SrAg2GeS3Se (P21)

This crystal was modelled from SrAg2GeS3Se (P1) by rearranging the S and Se atoms into a pattern of space group P21.

How was it computed?
We optimised the atoms and lattice with plane-wave HSE06 in VASP, keeping the symmetry. For comparison we relaxed it with r2SCAN (VASP).

Computing times, on virtual CPUs of a shared Intel Xeon server
Method | k-points | One run
HSE06 (VASP) | 3×3×2 | 11 min on 16 CPUs
r2SCAN (VASP) | 4×4×3 | 4.4 min on 6 CPUs
mBJ (VASP) | 4×4×3 | 7.4 min on 2 CPUs
M06-SX (VASP) | 2×2×2 | 3.6 min on 16 CPUs
One run is the wall time to compute the 16-atom cell from scratch, at fixed geometry with those k-points, plus any analysis of its bands, orbitals and charges, which differs between methods. Semilocal runs correct the energies, forces and stresses of HSE06 (VASP) for a coarse k-mesh, and a single run's time leaves them out.

The formation energy's elemental references include the S8 molecule. The HSE06 k-mesh is coarse, which can put its gap about 0.05 eV off.

Where are the atoms?
The crystal is monoclinic (P21). Its primitive cell in fractional coordinates:
a, b, c = 6.854, 7.132, 7.765 Å; α, β, γ = 90.83°, 90°, 90°
S 0.197 0.3108 0.1335
S 0.7031 0.83 0.6171
S 0.3229 0.1857 0.6244
S 0.697 0.1916 0.9508
S 0.2031 0.6725 0.4672
S 0.8229 0.3168 0.4599
Se 0.8189 0.6881 0.1289
Se 0.3189 0.8144 0.9554
Ge 0.5151 0.0077 0.7836
Ge 0.0151 0.4947 0.3008
Sr 0.0158 0.4855 0.79
Sr 0.5158 0.0169 0.2943
Ag 0.002 0.01 0.002
Ag 0.5248 0.5139 0.4923
Ag 0.0248 0.9886 0.592
Ag 0.502 0.4924 0.0823

What is known of its stability?
At 0 K, the machine-learned potential PET-MAD-S 1.6 finds no imaginary vibration in a supercell of 32 atoms.

What does the calculation predict?
Property | Method and value
Band gap (eV) | HSE06 gives 1.34, r2SCAN gives 0.73
Formation energy (eV/atom) | HSE06 gives −0.828, r2SCAN gives −0.866
Volume per atom (Å³) | HSE06 gives 23.72, r2SCAN gives 23.44

In HSE06 the gap is direct in this ordered cell; the valence edge is mainly S p and Ag d. PBEsol in the program VASP disagrees on the band gap, giving 0.23 eV. vdW-DF3-opt2 typically makes a semiconductor's gap 1.2 eV too narrow. VdW-DF3-opt2 in the program Quantum ESPRESSO disagrees on the band gap, giving 0.28 eV.